Relaxed structures: InGaBi2

In InGaBi2, every In atom was replaced by Al, Au or Tl. Each began in the structure of InGaBi2, and the atoms and the lattice relaxed within its symmetry.

AlGaBi2 (P-4m2), relaxed in PBEsol (VASP):
{"group": "P-4m2", "cell": {"a": 4.376, "c": 5.637}, "sites": [["Al", "1b", 0.5, 0.5, 0], ["Bi", "2g", 0, 0.5, 0.6667], ["Ga", "1a", 0, 0, 0]]}

AuGaBi2 (P4/mmm), unstable to distortion according to a learned potential, relaxed in PBEsol (VASP):
{"group": "P4/mmm", "cell": {"a": 4.983, "c": 3.818}, "sites": [["Au", "1c", 0.5, 0.5, 0], ["Bi", "2e", 0, 0.5, 0.5], ["Ga", "1a", 0, 0, 0]]}

TlGaBi2 (P-4m2), held on the lattice of InGaBi2, relaxed in PBEsol (VASP):
{"group": "P-4m2", "cell": {"a": 4.784, "c": 4.793}, "sites": [["Bi", "2g", 0, 0.5, 0.5531], ["Ga", "1a", 0, 0, 0], ["Tl", "1b", 0.5, 0.5, 0]]}
